Ag2Hg6BiSbO12 (R-3)

Ag2Hg6BiSbO12 was built from AgHg3SbO6 (R-3c) by replacing 50% of the Sb by Bi in an ordered pattern.

Method
Structure relaxed by r2SCAN in the program VASP. Also run on that structure: G0W0@r2SCAN (VASP). Relaxed separately: PBEsol (VASP).

Computing times, on virtual CPUs of a shared Intel Xeon server
Method | k-points | One run
r2SCAN (VASP) | 3×3×3 | 4 min on 2 CPUs
PBEsol (VASP) | 3×3×3 | 4.2 min on 1 CPU
SCAN+rVV10 (VASP) | 3×3×3 | 3.1 min on 6 CPUs
r2SCAN+D3(BJ) (VASP) | 3×3×3 | 4.7 min on 2 CPUs
HSE06 (VASP) | 2×2×2 | 3.2 min on 16 CPUs
Hartree-Fock (VASP) | 2×2×2 | 4.6 min on 16 CPUs
G0W0@r2SCAN (VASP) | 2×2×2 | 38 min on 16 CPUs
evGW0@PBEsol (VASP) | 2×2×2 | 40 min on 16 CPUs
One run is the wall time to compute the 22-atom cell from scratch, at fixed geometry with those k-points, plus any analysis of its bands, orbitals and charges, which differs between methods.

The G0W0@r2SCAN gap is rough, as its basis and k-mesh aren't fully converged. Spin-orbit coupling is left out of the properties listed below, though the crystal holds Bi, Hg and Sb.

Structure
data_Ag2Hg6BiSbO12
_symmetry_space_group_name_H-M 'R-3'
_symmetry_Int_Tables_number 148
_cell_length_a 9.753
_cell_length_b 9.753
_cell_length_c 12.664
_cell_angle_alpha 90
_cell_angle_beta 90
_cell_angle_gamma 120
loop_
_atom_site_label
_atom_site_fract_x
_atom_site_fract_y
_atom_site_fract_z
O1 0.0896 0.1913 0.4061
O2 0.2014 0.0934 0.0995
Ag1 0 0 0.2513
Bi1 0 0 0
Sb1 0 0 0.5
Hg1 0.0022 0.3391 0.2466

Stability
At 0 K, PBEsol finds no imaginary vibration at the zone centre.

Properties
Method | Band gap (eV) | Formation energy (eV/atom) | Volume per atom (Å³) | Bulk modulus (GPa)
r2SCAN | 0.64 | −0.639 | 15.81 | 55
G0W0@r2SCAN | 1.70 | n/a | n/a | n/a
PBEsol | 0.27 | −0.580 | 15.58 | 54

In r2SCAN the gap is direct; the valence edge is mainly O p and Ag d. The self-consistent evGW0@PBEsol in the program VASP gives a band gap of 1.62 eV. Hartree-Fock typically makes a semiconductor's gap 5.9 eV too wide. Hartree-Fock in the program VASP disagrees on the band gap, giving 9.07 eV.